Orthorhombic Fe2Hg3Sn2 from first principles

The starting structure is that of Ru2Zn3Sn2 (Pnma), with Ru replaced by Fe, and Zn replaced by Hg.

Method
VASP relaxed the atoms and the lattice in PBE, with PBE PAW potentials (Fe_pv, Sn_d, Hg), a 520 eV cutoff, Gaussian smearing of 0.1 eV and 4×6×2 k-points along the computed cell's own vectors. The spins are collinear and spin–orbit coupling is left out, so no moment has an orbital part. An atom's moment is the part within a sphere round it, so the atoms' moments needn't add up to the cell's. In a test, such moments on V to Ni lay typically 0.2 to 0.4 μB from measured ordered moments. In a test, a search of spin orders like the one below ended with antiparallel spins for three in four known antiferromagnets, and with parallel ones for seven in eight ferromagnets.

Computing times, on virtual CPUs of a shared Intel Xeon server
Method | k-points | Work | Runs | Total CPU time
PBE (VASP) | 4×6×2 | 1 cell of 28 atoms, relaxed | 7 | 28 h
A total includes any relaxation, mostly from another method's geometry, and further runs for band edges, spin states, other properties or references, whose cells and meshes can differ.

The atoms moved far, or the cell changed much in shape, as it relaxed. So its bonds may not be those of the starting structure. The PBE formation energy is against the pure elements, each relaxed by the same method, and has no fitted corrections. In a test on known compounds, such values lay typically 0.05 eV per atom from measured enthalpies, and over 0.18 in one case of ten.

Structure
The crystal is orthorhombic (Pnma). Its 28-atom cell in fractional coordinates:
a, b, c = 7.667, 4.84, 17.254 Å; α, β, γ = 90°, 90°, 90°
Fe 0.5594 0.25 0.3058
Fe 0.0594 0.25 0.1942
Fe 0.4406 0.75 0.6942
Fe 0.9406 0.75 0.8058
Fe 0.8763 0.25 0.3114
Fe 0.3763 0.25 0.1886
Fe 0.1237 0.75 0.6886
Fe 0.6237 0.75 0.8114
Sn 0.2206 0.25 0.3358
Sn 0.7206 0.25 0.1642
Sn 0.7794 0.75 0.6642
Sn 0.2794 0.75 0.8358
Sn 0.5827 0.25 0.4581
Sn 0.0827 0.25 0.0419
Sn 0.4173 0.75 0.5419
Sn 0.9173 0.75 0.9581
Hg 0.9072 0.25 0.5496
Hg 0.4072 0.25 0.9504
Hg 0.0928 0.75 0.4504
Hg 0.5928 0.75 0.0496
Hg 0.2617 0.25 0.6219
Hg 0.7617 0.25 0.8781
Hg 0.7383 0.75 0.3781
Hg 0.2383 0.75 0.1219
Hg 0.545 0.25 0.7388
Hg 0.045 0.25 0.7612
Hg 0.455 0.75 0.2612
Hg 0.955 0.75 0.2388

Spin moments in μB, in the same order of atoms:
PBE: 2.19 2.19 −2.19 −2.19 2.60 2.60 −2.60 −2.60 −0.08 −0.08 0.08 0.08 −0.03 −0.03 0.03 0.03 0.00 0.00 0.00 0.00 0.02 0.02 −0.02 −0.02 0.04 0.04 −0.04 −0.04

Results
Property | Method and value
Net spin moment of the 28-atom cell | PBE gives 0.00 μB
Formation energy | PBE gives 0.252 eV/atom
Volume | PBE gives 22.86 Å³ per atom

In PBE the state given has antiparallel spins that cancel, and no gap or one of under 0.1 eV. Its spins started with sizes of 3 μB on Fe. The crystal was first relaxed from a start with parallel spins, and two other patterns of signs were then tried at that geometry. The lower lay 7 meV per atom of Fe below the first state, so it was relaxed in its turn and is the one given. The first had parallel spins, with a net moment of 17.72 μB for this cell. So small a difference leaves the true order open. The relaxation kept the symmetry of the atoms and their starting spins. Any distortions of under 0.02 Å were then averaged out.

As the formation energy is positive, the crystal is unstable against its elements in this method.